Zr2TiPt2NiGe3 (Imm2)

Zr2TiPt2NiGe3 was built from Ti3Pt2NiGe3 (Imm2; itself made from TiPtGe by substitution) by replacing 66.7% of the Ti by Zr in an ordered pattern.

Structure relaxed by HSE06 in our DFT code. Relaxed separately: r2SCAN (our DFT code), the machine-learned potential MACE-MPA-0 and r2SCAN+rVV10 (our DFT code).

Computing times, on virtual CPUs of a shared AMD EPYC server
Method | k-points | One run
HSE06 (our DFT code) | 7×7×7 | 77 s on 8 CPUs
r2SCAN (our DFT code) | 7×7×7 | 1.8 min on 1 CPU
r2SCAN+rVV10 (our DFT code) | 7×7×7 | 89 s on 1 CPU
TM (VASP) | 7×7×7 | not given
MACE-MPA-0 | n/a | under 1 s on 1 CPU
One run is the wall time to compute the 9-atom cell from scratch, at fixed geometry with those k-points, plus any analysis of its bands, orbitals and charges, which differs between methods.

The properties listed below are for a state with no moment on Ni. Spin-orbit coupling is left out of the properties listed below, though the crystal holds Pt.

The crystal is orthorhombic (Imm2). Its primitive cell in fractional coordinates:
a, b, c = 4.238, 6.018, 7.301 Å; α, β, γ = 65.66°, 106.87°, 90°
Zr 0.1623 0.8307 0.3245
Zr 0.8377 0.1553 0.6755
Ti 0.5 0.5158 0
Ni 0 0.7382 0
Ge 0.1608 0.3458 0.3215
Ge 0.5 0.9817 0
Ge 0.8392 0.6673 0.6785
Pt 0.6604 0.0972 0.3208
Pt 0.3396 0.418 0.6792

At 0 K, PBEsol in our DFT code finds no imaginary vibration at the zone centre. Its HSE06 energy of mixing from Ti3Pt2NiGe3 and Zr3Pt2NiGe3 in the Imm2 structure is +16 meV/atom.

Property | HSE06 | r2SCAN | MACE-MPA-0 | r2SCAN+rVV10
Band gap (eV) | 0.95 | 0.76 | n/a | 0.76
Formation energy (eV/atom) | −1.021 | −0.961 | −0.843 | −0.955
Volume per atom (Å³) | 17.87 | 18.02 | 18.41 | 17.87
Bulk modulus (GPa) | n/a | n/a | 155 | n/a
Harmonic-mean electron mass (m_e) | n/a | 0.995 | n/a | 0.981
Harmonic-mean hole mass (m_e) | n/a | 0.50 | n/a | 0.50
Shear modulus (GPa) | n/a | n/a | 59 | n/a

In HSE06 the gap is indirect.